Relaxed structures from a DFT study of C on O's site in HfSiO4 (I41/amd)

They can include metastable forms and reference structures, such as a clean host or a free molecule. Learned potentials proposed many of the starting structures, and made any amorphous part.

A periodic cell (CHf42O167Si42, charge +5, atomic moments summing to 0.6 μB), relaxed in r2SCAN:
252
Lattice="-13.1625 0 5.9708 -6.5812 -13.1625 0 3.2906 3.2906 14.927" pbc="T T T"
O -4.528 -8.242 0.348
Si -3.289 -4.904 0.729
O -6.758 -10.514 1.237
O -9.862 -12.712 1.816
O -3.298 -6.117 1.811
O -3.282 -3.684 1.808
C -7.061 -11.359 2.098
Si -6.582 -4.878 2.239
Hf -3.361 -1.626 2.208
O -1.205 -1.656 2.538
O -7.79 -8.223 2.631
O -5.37 -8.231 2.631
O -5.377 -1.616 2.651
O -7.727 -11.314 3.152
O -11.993 -11.517 3.324
O -7.798 -4.907 3.31
O -5.362 -4.886 3.31
Hf -9.993 -11.488 3.692
Si -6.58 -8.191 3.719
Hf -9.872 -4.95 3.699
Hf -3.299 -4.866 3.722
Si -6.597 -1.63 3.725
O -9.871 -9.449 4.121
O -9.878 -7.021 4.122
O -3.308 -6.9 4.138
O -9.872 -2.879 4.122
O -3.25 -2.804 4.12
O -3.233 -0.391 4.108
O 0.28 -0.247 4.384
O -13.196 -9.475 4.818
O -6.56 -9.413 4.801
O -13.173 -7.052 4.81
O -6.574 -6.984 4.798
O -6.569 -2.842 4.81
O -6.582 -0.423 4.818
Si -9.875 -8.234 5.208
Hf -13.166 -5.028 5.173
Hf -6.579 -4.915 5.215
Si -9.894 -1.67 5.189
Si -3.241 -1.596 5.206
Hf -13.212 -11.528 5.262
Hf -6.535 -11.369 5.296
O -8.625 -11.517 5.542
O -11.086 -11.524 5.612
O -11.104 -4.981 5.62
O -8.658 -4.97 5.617
O -4.507 -4.87 5.633
O -2.069 -4.888 5.631
O -15.353 -11.644 5.747
O -17.834 -11.517 5.729
O -1.987 -1.57 6.244
O -11.093 -8.253 6.287
O -15.258 -8.227 6.32
O -8.649 -8.23 6.277
O -4.519 -8.154 6.313
O -11.096 -1.741 6.296
O -8.657 -1.661 6.279
O -4.454 -1.616 6.287
Hf -13.229 -1.864 6.584
Si -9.836 -11.525 6.664
Hf -13.166 -8.257 6.715
Hf -6.593 -8.164 6.738
Si -9.878 -5.04 6.674
Si -3.289 -4.885 6.713
Hf -6.504 -1.642 6.676
Si -16.604 -11.53 6.783
O 0.035 0.432 7.043
O -13.185 -10.326 7.13
O -6.574 -10.296 7.131
O -13.168 -6.187 7.12
O -6.582 -6.117 7.122
O -13.122 -3.762 7.136
O -6.605 -3.686 7.133
O -6.569 0.412 7.133
O -9.827 -10.317 7.753
O -9.883 -6.206 7.793
O -3.3 -6.102 7.791
O -9.874 -3.809 7.759
O -3.267 -3.667 7.788
O -3.248 0.426 7.752
O -16.434 -10.327 7.861
O -10.295 0.339 7.886
Hf -9.709 -1.874 8.065
Si -13.129 -11.535 8.21
Hf -9.879 -8.265 8.192
Hf -3.292 -8.181 8.215
Hf -16.448 -8.143 8.176
Si -13.157 -5 8.215
Si -6.586 -4.908 8.211
Hf -3.286 -1.621 8.224
Si 0.026 1.617 8.194
O -11.957 -8.26 8.612
O -14.393 -8.228 8.624
O -7.804 -8.212 8.603
O -5.375 -8.204 8.616
O -7.801 -1.599 8.63
O -5.362 -1.638 8.599
O -1.201 -1.648 8.64
O -11.945 -1.443 8.579
Si -11.505 0.073 9.228
O -14.362 -11.563 9.283
O -11.92 -11.514 9.283
O -14.372 -4.921 9.284
O -11.941 -4.931 9.286
O -7.815 -4.917 9.279
O -5.373 -4.908 9.292
O -1.195 1.606 9.26
O 1.237 1.622 9.273
O -18.338 -11.505 9.398
Hf -9.838 -11.515 9.674
Si -13.168 -8.241 9.698
Si -6.594 -8.215 9.692
Hf -9.866 -5.006 9.722
Hf -3.295 -4.904 9.701
Si -13.279 -1.701 9.664
Si 0.004 -1.65 9.747
Si -6.556 -1.631 9.702
Hf -16.257 -11.174 9.87
O -9.904 -2.812 10.044
O -9.873 -9.452 10.094
O -16.427 -9.267 10.146
O -9.897 -7.026 10.114
O -3.299 -6.979 10.092
O -3.293 -2.841 10.116
O -3.289 -0.417 10.096
O -10.163 -0.355 10.161
O -13.193 -9.456 10.78
O -6.595 -9.437 10.763
O -13.159 -7.014 10.769
O -6.606 -7 10.776
O -13.176 -2.799 10.787
O -6.588 -2.849 10.77
O -6.564 -0.411 10.77
O 0.011 -0.426 10.8
Si -3.306 -8.198 11.147
Si -9.895 -8.246 11.188
Si -16.457 -8.05 11.237
Hf -13.171 -4.982 11.201
Hf -6.581 -4.929 11.197
Si -9.935 -1.683 11.209
Si -3.292 -1.624 11.192
Hf -6.494 1.645 11.228
Hf 0 1.652 11.185
O -11.095 -4.911 11.599
O -8.673 -4.927 11.591
O -4.514 -4.924 11.622
O -2.082 -4.938 11.631
O -4.477 1.663 11.601
O -2.059 1.665 11.586
O 2.068 1.714 11.629
O -15.191 -11.456 11.654
O -17.617 -11.39 11.673
O -4.522 -8.193 12.239
O -8.681 -1.581 12.205
O -11.106 -8.239 12.269
O -8.678 -8.225 12.263
O -15.238 -8.14 12.291
O -11.143 -1.671 12.276
O -4.513 -1.618 12.267
O -2.08 -1.622 12.273
Hf -13.164 -8.234 12.706
Hf -6.639 -8.219 12.654
Si -9.879 -4.924 12.688
Si -3.3 -4.898 12.7
Hf -6.574 -1.642 12.676
Hf -0.01 -1.647 12.696
Si -3.261 1.675 12.679
Si -16.409 -11.477 12.754
Hf -13.159 -1.719 12.825
O -13.144 -10.299 13.11
O -6.6 -10.281 13.083
O -13.165 -6.156 13.089
O -6.581 -6.154 13.102
O -13.169 -3.741 13.112
O -6.596 -3.714 13.089
O -6.573 0.434 13.096
O -0.011 0.439 13.091
O -9.872 -3.694 13.75
O -16.408 -10.264 13.812
O -9.863 -10.278 13.765
O -9.883 -6.14 13.765
O -3.31 -6.107 13.822
O -3.296 -3.684 13.784
O -9.855 0.435 13.774
O -3.278 0.46 13.757
Hf -3.348 -8.143 14.005
Hf -9.894 -8.212 14.182
Si -13.17 -4.965 14.196
Si -6.591 -4.929 14.174
Hf -9.856 -1.638 14.205
Hf -3.294 -1.59 14.161
Si -6.582 1.645 14.186
Si -0.031 1.662 14.151
O -5.341 -8.263 14.598
O -14.385 -8.218 14.602
O -11.957 -8.219 14.599
O -7.805 -8.218 14.57
O -11.949 -1.65 14.622
O -7.799 -1.642 14.562
O -5.365 -1.637 14.58
O -1.216 -1.623 14.584
O 1.208 1.658 15.219
O -14.386 -4.943 15.271
O -11.952 -4.942 15.265
O -7.804 -4.927 15.257
O -5.366 -4.927 15.255
O -7.798 1.643 15.269
O -5.37 1.648 15.266
O -1.223 1.676 15.259
Si -6.597 -8.218 15.643
Si -13.171 -8.225 15.682
Hf -9.883 -4.936 15.67
Hf -3.313 -4.796 15.687
Si -6.585 -1.64 15.653
Hf -9.863 1.665 15.693
Hf -3.313 1.674 15.657
O -16.464 -9.426 16.081
O -9.906 -9.432 16.096
O -9.905 -7.005 16.096
O -9.87 -2.856 16.072
O -3.286 -2.815 16.088
O -9.874 -0.418 16.098
O -3.293 -0.391 16.072
O -6.601 -7.006 16.731
O -6.584 -2.857 16.735
O -6.603 -0.429 16.736
O -13.173 -9.438 16.771
O -13.171 -7.018 16.776
O -13.174 -2.871 16.775
Hf -6.608 -4.92 17.149
Si -9.927 -8.219 17.172
Hf -13.173 -4.945 17.177
Si -9.878 -1.649 17.161
Hf -6.585 1.641 17.153
O -11.105 -4.951 17.581
O -8.669 -4.959 17.578
O -8.661 1.692 17.607
O -4.525 1.662 17.586
O -15.271 -8.202 18.233
O -11.091 -1.674 18.245
O -8.665 -1.664 18.244
O -11.121 -8.233 18.293
Hf -13.177 -8.24 18.66
Si -9.889 -4.976 18.651
Si -9.881 1.691 18.668
O -13.182 -6.191 19.112
O -13.175 -3.733 19.083
O -6.633 2.864 19.088
O -9.904 0.414 19.704
O -9.872 2.862 19.855
Si -13.18 -4.948 20.158
O -11.932 -1.625 20.564

A periodic cell (CHf16O63Si16, charge +6), relaxed in HSE06:
96
Lattice="6.5812 -6.5812 5.9708 6.5812 6.5812 5.9708 -6.5812 -6.5812 5.9708" pbc="T T T"
O -1.194 -1.594 2.569
O 1.201 -1.621 2.604
Si -0.004 -1.647 3.694
Hf 3.424 1.352 3.906
O 3.319 -2.987 4.115
O 3.322 -0.601 4.183
O 0.018 -2.875 4.767
O -0.025 -0.447 4.787
Si 3.288 -1.828 5.249
Hf -0.028 -4.909 5.263
O 2.438 -5.002 5.532
O -4.557 -5.055 5.672
O -2.109 -4.825 5.743
O 2.124 1.523 5.749
O 4.552 1.583 5.688
O 4.506 -1.836 6.315
O 2.075 -1.703 6.314
O 5.078 -4.868 6.61
Hf 6.541 -1.532 6.647
Hf 0.035 -1.659 6.709
Hf 6.568 4.752 6.721
Si -3.36 -4.958 6.772
Si 3.347 1.594 6.792
Si 3.292 -4.978 6.857
O 0.021 -6.106 7.133
O 0.084 -3.713 7.111
O 6.617 0.415 7.147
O 6.58 2.801 7.144
O 6.766 -3.805 7.532
O 3.185 -6.221 7.832
C 5.712 -4.525 7.76
O 3.359 2.819 7.833
O -3.216 -6.145 7.851
O 3.131 -3.746 7.857
O 3.372 0.39 7.856
Hf -3.293 -8.264 8.179
Hf 3.278 -8.287 8.21
Si -0.005 -4.897 8.214
Si 6.564 1.606 8.24
Hf 3.235 -1.65 8.257
O -1.215 -8.253 8.649
O 7.81 -1.772 8.584
O 5.364 -1.567 8.562
O 1.199 -8.247 8.664
O -1.214 -1.69 8.668
O 1.188 -1.539 8.67
O 5.335 -4.892 8.862
Si 8.049 -3.464 8.991
O 1.168 -4.966 9.326
O -1.235 -4.838 9.268
O 7.778 1.574 9.304
O 7.971 -5.026 9.417
O 5.388 1.608 9.354
Hf 9.799 1.611 9.52
Si -0.014 -8.24 9.731
Hf 3.185 -4.97 9.701
Si 6.496 -1.568 9.671
Hf 3.349 1.62 9.709
Si -0.005 -1.606 9.759
O 9.5 -2.946 10.039
O 9.896 -0.493 10.04
O 3.26 -9.474 10.119
O 3.343 -7.036 10.106
O 3.309 -2.864 10.114
O 3.312 -0.427 10.16
O 6.815 -3.074 10.256
O 0.006 -9.446 10.848
O -0.071 -7.008 10.785
O 0.034 -2.858 10.794
O 6.573 -0.5 10.833
Hf 0.169 -11.501 10.946
O -0.06 -0.409 10.917
Si 3.285 -8.246 11.174
Hf 6.687 -5.053 11.209
Hf 0.034 -4.927 11.186
Si 3.3 -1.66 11.209
Si 9.773 -1.689 11.157
O 4.562 -4.919 11.45
O 2.098 -4.948 11.58
O 11.036 -1.757 12.179
O 4.513 -8.297 12.266
O 2.068 -8.179 12.251
O 4.54 -1.695 12.265
O 8.592 -1.684 12.263
O 2.076 -1.637 12.283
Si 3.375 -4.905 12.566
Hf 6.573 -1.58 12.812
O 6.56 -3.716 12.997
O 6.519 -6.157 13.088
O 3.368 -6.127 13.653
O 3.316 -3.738 13.687
O 2.82 -10.263 13.783
Hf 3.428 -8.106 14.071
Si 6.546 -4.905 14.104
O 7.802 -4.91 15.165
O 5.379 -4.927 15.278

A periodic cell (CHf16O63Si16, charge +5, net moment 1 μB), relaxed in HSE06:
96
Lattice="6.5812 -6.5812 5.9708 6.5812 6.5812 5.9708 -6.5812 -6.5812 5.9708" pbc="T T T"
O -1.203 -1.687 2.555
O 1.21 -1.455 2.604
Si 1.637 0.068 3.239
Si -0.113 -1.711 3.7
Hf 3.465 1.956 3.895
O 3.257 -2.8 4.065
O 2.977 -0.354 4.176
O 0.282 -0.258 4.366
O -0.052 -2.791 4.842
Hf -0.046 -4.962 5.248
Si 3.205 -1.67 5.229
O 4.502 -4.95 5.595
O 2.049 -4.896 5.614
O -2.189 -5.071 5.737
O -4.653 -4.933 5.688
O 4.557 1.707 5.698
O 2.129 1.772 5.707
O 4.464 -1.582 6.226
O 2.006 -1.669 6.307
Hf 6.522 4.739 6.62
Si 3.272 -4.919 6.675
Hf 6.557 -1.583 6.714
Si -3.445 -4.961 6.769
Hf -0.026 -1.709 6.848
Si 3.33 1.682 6.786
O 0.002 -6.163 7.115
O 6.575 0.423 7.135
O 6.622 2.821 7.143
O 6.408 -3.969 7.179
O -0.057 -3.744 7.154
O 3.308 -6.125 7.774
O -3.254 -3.761 7.844
O 3.281 -3.705 7.751
O 3.306 0.442 7.814
O -3.746 -6.246 7.869
O 3.339 2.887 7.853
Hf -3.147 -8.427 8.049
C 6.13 -4.794 8.054
Hf 3.241 -8.221 8.225
Si -0.01 -4.971 8.204
Hf 3.275 -1.632 8.202
Si 6.561 1.612 8.24
O 1.19 -8.253 8.624
O -1.228 -8.18 8.628
O 5.362 -1.658 8.573
O 7.771 -1.684 8.575
O -1.233 -1.589 8.665
O 1.182 -1.624 8.669
O 5.451 -4.748 9.084
O -1.211 -5.032 9.295
O 1.2 -4.943 9.279
O 5.357 1.65 9.33
O 7.78 1.686 9.288
O 7.978 -4.933 9.386
Hf 3.226 -4.935 9.627
Si -0.005 -8.226 9.707
Si -0.024 -1.611 9.746
Si 6.568 -1.63 9.663
Hf 3.279 1.634 9.736
Hf 9.832 1.647 9.672
O 3.301 -9.458 10.146
O 3.323 -7.026 10.086
O 3.303 -2.879 10.07
O 9.891 -2.707 10.135
O 3.24 -0.446 10.106
O 9.81 -0.353 10.089
O 6.578 -0.423 10.749
O -0.042 -9.429 10.807
O 0.011 -7.019 10.787
O -0.066 -2.889 10.76
O 6.594 -2.833 10.755
O -0.005 -0.441 10.907
Hf -0.05 -11.473 10.992
Si 3.262 -1.675 11.146
Si 3.294 -8.228 11.192
Hf 0.055 -4.991 11.19
Hf 6.647 -4.807 11.217
Si 9.855 -1.497 11.216
O 4.551 -4.979 11.482
O 2.107 -4.964 11.559
O 2.061 -1.748 12.246
O 4.5 -1.654 12.226
O 2.07 -8.251 12.265
O 4.53 -8.175 12.255
O 8.654 -1.594 12.286
O 11.085 -1.561 12.258
Si 3.352 -5.014 12.591
Hf 6.611 -1.617 12.655
O 6.6 -6.154 12.978
O 6.556 -3.709 13.072
O 3.299 -6.171 13.713
O 3.341 -3.795 13.68
Hf 3.261 -8.193 14.139
Si 6.58 -4.967 14.094
O 5.36 -4.964 15.173
O 7.77 -4.958 15.203

A periodic cell (CHf16O63Si16, charge +4), relaxed in HSE06:
96
Lattice="6.5812 -6.5812 5.9708 6.5812 6.5812 5.9708 -6.5812 -6.5812 5.9708" pbc="T T T"
O 1.187 -1.578 2.632
O -1.212 -1.647 2.665
Si 0.007 -1.624 3.755
Hf 3.385 1.551 3.892
O 3.275 -2.878 4.133
O 3.26 -0.465 4.193
O 0.026 -2.832 4.827
O 0.01 -0.377 4.799
Hf 0.034 -4.912 5.232
Si 3.256 -1.698 5.24
O 2.116 -4.9 5.628
O -4.549 -5.115 5.665
O 4.58 -4.973 5.727
O -2.083 -4.889 5.692
O 2.138 1.624 5.718
O 4.553 1.598 5.699
O 2.074 -1.683 6.345
O 4.486 -1.699 6.291
Hf 6.504 -1.563 6.595
Si -3.317 -5.046 6.693
Si 3.297 -4.953 6.731
Hf 0.032 -1.641 6.741
Hf 6.576 4.808 6.749
Si 3.349 1.621 6.795
O 0 -6.125 7.117
O 0.005 -3.697 7.148
O 6.803 -3.713 7.074
O 6.588 2.82 7.145
O 6.641 0.407 7.164
O -3.669 -3.711 7.711
O 3.184 -6.176 7.797
O 3.337 0.405 7.846
O 3.345 2.839 7.848
O -3.26 -6.119 7.879
C 5.983 -5.938 7.911
O 3.343 -3.77 7.853
Hf 3.258 -8.259 8.224
Hf -3.289 -8.244 8.203
Si -0.031 -4.92 8.197
Si 7.9 -3.643 8.225
Hf 3.286 -1.662 8.246
Si 6.604 1.616 8.245
O -1.228 -8.192 8.607
O 1.2 -8.196 8.606
O 5.413 -1.632 8.57
O 7.815 -2.046 8.728
O -1.16 -1.581 8.669
O 1.234 -1.598 8.689
O 5.435 -5.43 8.758
O -1.237 -4.88 9.279
O 1.159 -4.928 9.313
O 5.403 1.633 9.33
O 7.832 1.643 9.289
O 7.855 -4.735 9.38
Si -0.016 -8.182 9.663
Hf 3.133 -4.96 9.697
Hf 3.325 1.627 9.721
Hf 9.881 1.663 9.701
Si 6.486 -1.691 9.756
Si 0.04 -1.581 9.782
O 3.297 -7.021 10.126
O 3.303 -2.882 10.131
O 9.968 -2.878 10.084
O 3.335 -0.452 10.132
O 9.854 -0.442 10.109
O 3.235 -9.455 10.175
O -0.013 -9.391 10.744
O -0.039 -6.975 10.755
O 6.417 -2.926 10.779
O 0.009 -2.843 10.81
O 6.647 -0.455 10.755
O 0 -0.401 10.925
Hf 0.015 -11.438 11.104
Si 3.269 -8.222 11.228
Hf 0.023 -4.914 11.214
Si 3.29 -1.661 11.209
Si 9.886 -1.679 11.191
Hf 6.68 -4.933 11.335
O 4.544 -4.956 11.486
O 2.096 -4.934 11.614
O 8.65 -1.734 12.241
O 4.505 -8.247 12.31
O 2.067 -8.149 12.334
O 2.071 -1.64 12.29
O 4.501 -1.616 12.286
O 11.086 -1.63 12.295
Si 3.368 -4.909 12.633
Hf 6.576 -1.624 12.7
O 6.6 -6.137 13.132
O 6.603 -3.718 13.122
O 3.365 -6.108 13.747
O 3.353 -3.715 13.726
Hf 3.449 -8.082 14.195
Si 6.602 -4.922 14.204
O 5.387 -4.922 15.277
O 7.811 -4.917 15.276

A periodic cell (CHf16O63Si16, charge +3, net moment 1 μB), relaxed in HSE06:
96
Lattice="6.5812 -6.5812 5.9708 6.5812 6.5812 5.9708 -6.5812 -6.5812 5.9708" pbc="T T T"
O 1.141 -1.314 2.538
O -1.223 -1.757 2.571
Si 1.09 0.479 2.7
Si -0.095 -1.632 3.686
Hf 3.455 1.784 3.933
O 3.197 -2.812 4.089
O 3.242 -0.389 4.1
O 0.154 -0.13 4.253
O 0.014 -2.715 4.834
Hf -0.032 -4.954 5.232
Si 3.246 -1.604 5.2
O 4.448 -4.951 5.562
O -4.598 -4.864 5.604
O 2.029 -4.91 5.615
O -2.161 -5.042 5.735
O 4.586 1.677 5.723
O 2.147 1.692 5.775
O 4.478 -1.651 6.261
O 2.035 -1.57 6.289
Hf 6.495 4.737 6.625
Si -3.437 -4.875 6.726
Si 3.256 -4.927 6.675
Hf 6.559 -1.695 6.738
Hf 0.005 -1.699 6.843
Si 3.365 1.658 6.813
O 0.017 -6.16 7.112
O 6.471 -4.099 7.094
O -0.021 -3.742 7.149
O 6.633 2.795 7.14
O 6.591 0.371 7.152
O 3.239 -3.707 7.742
O -3.929 -6.119 7.787
O 3.267 -6.146 7.753
O -3.217 -3.735 7.838
O 3.367 0.427 7.849
C 6.212 -5.132 7.922
O 3.343 2.875 7.864
Hf -3.23 -8.31 8.165
Hf 3.24 -8.224 8.22
Si 0.034 -4.971 8.209
Hf 3.293 -1.645 8.208
Si 6.567 1.581 8.232
O 1.187 -8.251 8.633
O -1.23 -8.203 8.633
O 5.369 -1.68 8.586
O 7.779 -1.721 8.605
O -1.216 -1.6 8.661
O 1.2 -1.646 8.667
O 5.41 -4.897 8.959
O -1.176 -5.04 9.284
O 1.245 -4.959 9.283
O 5.37 1.657 9.333
O 7.779 1.667 9.289
O 8.028 -4.776 9.525
Hf 3.341 -4.93 9.613
Si -0.012 -8.243 9.715
Si -0.012 -1.64 9.742
Si 6.568 -1.645 9.681
Hf 3.27 1.635 9.734
Hf 9.839 1.646 9.669
O 3.306 -9.445 10.149
O 3.33 -7.021 10.089
O 3.332 -2.869 10.095
O 9.925 -2.789 10.148
O 3.242 -0.445 10.131
O 9.796 -0.397 10.091
O 6.57 -0.42 10.749
O -0.037 -9.455 10.799
O 0.017 -7.053 10.808
O -0.053 -2.91 10.759
O 6.534 -2.82 10.796
O -0.006 -0.466 10.891
Hf -0.073 -11.505 11.069
Si 3.307 -8.217 11.2
Hf 0.094 -5.019 11.194
Hf 6.67 -4.806 11.218
Si 3.259 -1.668 11.185
Si 9.837 -1.57 11.202
O 4.567 -4.939 11.512
O 2.128 -4.952 11.578
O 2.089 -8.257 12.282
O 4.549 -8.174 12.255
O 2.038 -1.747 12.259
O 4.463 -1.58 12.296
O 8.632 -1.639 12.277
O 11.06 -1.588 12.261
Si 3.361 -4.955 12.622
Hf 6.577 -1.627 12.679
O 6.587 -6.164 12.993
O 6.568 -3.715 13.101
O 3.317 -6.147 13.723
O 3.33 -3.734 13.717
Si 6.579 -4.977 14.118
Hf 3.276 -8.209 14.173
O 5.356 -4.973 15.191
O 7.776 -4.99 15.207

A periodic cell (CHf16O63Si16, charge +2), relaxed in HSE06:
96
Lattice="6.5812 -6.5812 5.9708 6.5812 6.5812 5.9708 -6.5812 -6.5812 5.9708" pbc="T T T"
C -0.001 -0.306 1.965
O -1.087 -1.193 2.601
O 1.087 -1.194 2.601
Hf 3.304 1.667 3.743
Si 0 -1.52 3.835
O 3.207 -2.823 4.102
O 3.302 -0.422 4.139
O 0 -2.839 4.689
O 0.001 -0.367 4.913
Hf -0.001 -4.944 5.204
Si 3.282 -1.637 5.216
O -4.521 -4.973 5.627
O 4.521 -4.973 5.626
O -2.085 -4.912 5.626
O 2.086 -4.912 5.625
O 4.53 1.651 5.632
O 2.096 1.675 5.677
O 4.51 -1.689 6.279
O 2.071 -1.63 6.293
Hf 6.582 4.674 6.488
Si -3.302 -4.925 6.705
Si 3.302 -4.925 6.705
Hf 6.583 -1.71 6.727
Si 3.323 1.662 6.725
Hf 0 -1.607 6.756
O 0.001 -6.13 7.093
O 6.581 -4.068 7.092
O 0.001 -3.698 7.103
O 6.581 0.349 7.119
O 6.581 2.777 7.146
O -3.319 -6.141 7.782
O 3.319 -6.14 7.782
O -3.29 -3.718 7.787
O 3.29 -3.718 7.787
O 3.324 0.442 7.795
O 3.351 2.883 7.798
Hf -3.219 -8.196 8.193
Hf 3.22 -8.196 8.196
Si 0 -4.92 8.176
Hf 3.297 -1.645 8.199
Si 6.582 1.544 8.209
Si 6.581 -5.042 8.378
O -1.208 -8.224 8.618
O 1.208 -8.224 8.618
O 5.38 -1.715 8.598
O 7.783 -1.715 8.599
O -1.217 -1.598 8.604
O 1.217 -1.598 8.604
O -1.21 -4.969 9.256
O 1.21 -4.968 9.256
O 5.373 1.605 9.279
O 7.79 1.605 9.28
O 5.348 -4.855 9.385
O 7.815 -4.855 9.385
Si 0 -8.242 9.696
Hf 3.277 -4.914 9.716
Si 6.581 -1.657 9.69
Si 0 -1.614 9.656
Hf 3.31 1.642 9.696
Hf 9.853 1.642 9.693
O 3.376 -9.405 10.072
O 3.279 -7.002 10.11
O 3.269 -2.847 10.111
O 9.894 -2.847 10.111
O 3.298 -0.43 10.111
O 9.865 -0.43 10.111
O 0 -2.911 10.643
O 6.582 -0.422 10.743
O 0 -9.454 10.78
O 0 -7.054 10.782
O 6.582 -2.821 10.814
O 0 -0.443 10.793
Hf 0.001 -11.498 11.087
Hf 0.001 -5.029 11.133
Si 3.3 -8.218 11.186
Si 3.288 -1.639 11.187
Si 9.876 -1.64 11.187
Hf 6.581 -4.86 11.277
O 2.051 -4.93 11.604
O 4.486 -4.906 11.649
O 2.072 -8.271 12.249
O 4.511 -8.211 12.262
O 2.073 -1.674 12.273
O 11.09 -1.674 12.274
O 4.498 -1.623 12.273
O 8.665 -1.624 12.274
Si 3.258 -4.919 12.696
Hf 6.581 -1.609 12.656
O 6.582 -6.113 13.133
O 6.582 -3.675 13.117
O 3.257 -6.14 13.766
O 3.231 -3.697 13.768
Hf 3.285 -8.226 14.167
Si 6.581 -4.894 14.177
O 5.362 -4.893 15.243
O 7.801 -4.893 15.242

A periodic cell (CHf16O63Si16, charge +1, net moment 1 μB), relaxed in HSE06:
96
Lattice="6.5812 -6.5812 5.9708 6.5812 6.5812 5.9708 -6.5812 -6.5812 5.9708" pbc="T T T"
O -1.215 -1.652 2.635
O 1.209 -1.633 2.632
Si -0.003 -1.622 3.719
Hf 3.313 1.65 3.745
O 3.305 -2.868 4.149
O 3.287 -0.436 4.142
O 0.003 -2.84 4.792
O -0.003 -0.398 4.781
Hf 0.001 -4.921 5.228
Si 3.292 -1.648 5.221
O -2.104 -4.934 5.634
O 2.109 -4.935 5.633
O 4.515 1.637 5.637
O -4.557 -4.987 5.683
O 4.565 -4.992 5.688
O 2.086 1.642 5.656
O 4.507 -1.651 6.296
O 2.077 -1.641 6.294
Hf 6.58 4.744 6.639
Si -3.307 -4.94 6.723
Si 3.31 -4.941 6.724
Hf -0.001 -1.638 6.703
Hf 6.582 -1.635 6.706
Si 3.304 1.641 6.72
O 0.001 -6.134 7.115
O 0.001 -3.715 7.122
O 6.581 -3.721 7.096
O 6.581 0.392 7.138
O 6.582 2.778 7.129
C 6.583 -6.322 7.412
O -3.33 -6.149 7.804
O 3.332 -6.149 7.806
O -3.289 -3.724 7.791
O 3.29 -3.724 7.791
O 3.307 0.431 7.798
O 3.313 2.855 7.795
Hf -3.281 -8.232 8.205
Hf 3.281 -8.233 8.209
Si 0.001 -4.928 8.197
Hf 3.289 -1.649 8.206
Si 6.582 1.587 8.225
Si 6.581 -4.726 8.333
O -1.213 -8.213 8.611
O 1.212 -8.214 8.611
O 5.371 -1.661 8.626
O 7.792 -1.661 8.627
O -1.213 -1.635 8.611
O 1.212 -1.635 8.61
O -1.209 -4.949 9.275
O 1.21 -4.949 9.275
O 5.347 -4.797 9.342
O 7.816 -4.802 9.34
O 5.371 1.629 9.294
O 7.794 1.629 9.294
Si 0 -8.221 9.68
Hf 3.269 -4.931 9.719
Si 0 -1.635 9.682
Si 6.581 -1.632 9.707
Hf 3.305 1.637 9.694
Hf 9.859 1.636 9.691
O 3.274 -9.45 10.12
O 3.295 -7.017 10.114
O 3.272 -2.857 10.116
O 9.889 -2.856 10.116
O 3.287 -0.43 10.114
O 9.876 -0.431 10.114
O 0 -9.438 10.749
O -0.001 -2.888 10.727
O -0.001 -7.022 10.77
O 6.582 -2.833 10.801
O -0.001 -0.434 10.778
O 6.582 -0.414 10.775
Hf 0.005 -11.484 11.097
Si 3.289 -8.23 11.191
Hf 0.001 -4.978 11.173
Hf 6.58 -4.913 11.246
Si 3.287 -1.643 11.188
Si 9.875 -1.643 11.189
O 2.066 -4.944 11.609
O 4.495 -4.938 11.629
O 2.074 -8.232 12.266
O 4.504 -8.224 12.264
O 11.095 -1.65 12.26
O 2.066 -1.65 12.259
O 4.494 -1.636 12.271
O 8.668 -1.636 12.272
Si 3.277 -4.94 12.692
Hf 6.581 -1.627 12.675
O 6.581 -6.141 13.1
O 6.582 -3.712 13.106
O 3.275 -6.15 13.77
O 3.266 -3.725 13.766
Hf 3.292 -8.23 14.174
Si 6.581 -4.929 14.168
O 5.367 -4.925 15.245
O 7.797 -4.926 15.243
